Relaxed structures: MgNi4O8

In MgNi4O8, one O atom in 16 (3-fold site) was replaced by P or Se. All runs used one cell of 26 atoms, in which the atoms and the lattice relaxed.

MgNi4O8 (R-3m), spin-polarized, not the ground state, relaxed in r2SCAN (VASP):
{"group": "R-3m", "cell": {"a": 5.651, "c": 14.564}, "sites": [["Mg", "3a", 0, 0, 0], ["Ni", "3b", 0, 0, 0.5], ["Ni", "9d", 0, 0.5, 0.5], ["O", "6c", 0, 0, 0.2318], ["O", "18h", 0.0233, 0.5116, 0.7644]]}

P substituting for O (3-fold site) in MgNi4O8 (R-3m), 1 in 16, spin-polarized, not the ground state, relaxed in r2SCAN (VASP):
{"group": "R3m", "cell": {"a": 5.722, "c": 28.818}, "sites": [["Mg", "3a", 0, 0, 0.5008], ["Mg", "3a", 0, 0, 0.9996], ["Ni", "3a", 0, 0, 0.2514], ["Ni", "3a", 0, 0, 0.7487], ["Ni", "9b", 0.0006, 0.5003, 0.7503], ["Ni", "9b", 0.0063, 0.5032, 0.2512], ["O", "3a", 0, 0, 0.1162], ["O", "3a", 0, 0, 0.3847], ["O", "3a", 0, 0, 0.6223], ["O", "9b", 0.0234, 0.5117, 0.1182], ["O", "9b", 0.0264, 0.5132, 0.617], ["O", "9b", 0.179, 0.3581, 0.2168], ["O", "9b", 0.1791, 0.3583, 0.7158], ["P", "3a", 0, 0, 0.868]]}

P substituting for O (3-fold site) in MgNi4O8 (R-3m), 1 in 16, spin-polarized, not the ground state, relaxed in PBEsol (VASP) (doubtful):
{"group": "R3m", "cell": {"a": 5.691, "c": 28.845}, "sites": [["Mg", "3a", 0, 0, 0.0004], ["Mg", "3a", 0, 0, 0.4996], ["Ni", "3a", 0, 0, 0.2511], ["Ni", "3a", 0, 0, 0.7491], ["Ni", "9b", 0.1671, 0.3341, 0.5827], ["Ni", "9b", 0.1709, 0.3417, 0.0825], ["O", "3a", 0, 0, 0.3762], ["O", "3a", 0, 0, 0.6147], ["O", "3a", 0, 0, 0.8838], ["O", "9b", 0.0192, 0.5096, 0.1163], ["O", "9b", 0.0211, 0.5106, 0.6171], ["O", "9b", 0.1759, 0.3518, 0.215], ["O", "9b", 0.1769, 0.3539, 0.7172], ["P", "3a", 0, 0, 0.1325]]}

Se substituting for O (3-fold site) in MgNi4O8 (R-3m), 1 in 16, spin-polarized, not the ground state, relaxed in r2SCAN (VASP):
{"group": "R3m", "cell": {"a": 5.734, "c": 28.958}, "sites": [["Mg", "3a", 0, 0, 0.5008], ["Mg", "3a", 0, 0, 0.9994], ["Ni", "3a", 0, 0, 0.2523], ["Ni", "3a", 0, 0, 0.7481], ["Ni", "9b", 0.0005, 0.5003, 0.75], ["Ni", "9b", 0.0104, 0.5052, 0.2518], ["O", "3a", 0, 0, 0.1158], ["O", "3a", 0, 0, 0.3845], ["O", "3a", 0, 0, 0.6226], ["O", "9b", 0.0243, 0.5122, 0.1176], ["O", "9b", 0.0267, 0.5134, 0.6177], ["O", "9b", 0.1794, 0.3589, 0.7159], ["O", "9b", 0.181, 0.362, 0.2173], ["Se", "3a", 0, 0, 0.8655]]}

Se substituting for O (3-fold site) in MgNi4O8 (R-3m), 1 in 16, spin-polarized, not the ground state, relaxed in PBEsol (VASP):
{"group": "R3m", "cell": {"a": 5.721, "c": 28.917}, "sites": [["Mg", "3a", 0, 0, 0.0001], ["Mg", "3a", 0, 0, 0.4996], ["Ni", "3a", 0, 0, 0.2518], ["Ni", "3a", 0, 0, 0.7482], ["Ni", "9b", 0.167, 0.3339, 0.5829], ["Ni", "9b", 0.1712, 0.3424, 0.0819], ["O", "3a", 0, 0, 0.3777], ["O", "3a", 0, 0, 0.6148], ["O", "3a", 0, 0, 0.8841], ["O", "9b", 0.0226, 0.5113, 0.617], ["O", "9b", 0.0247, 0.5124, 0.1158], ["O", "9b", 0.177, 0.3541, 0.2154], ["O", "9b", 0.1787, 0.3574, 0.7163], ["Se", "3a", 0, 0, 0.1358]]}
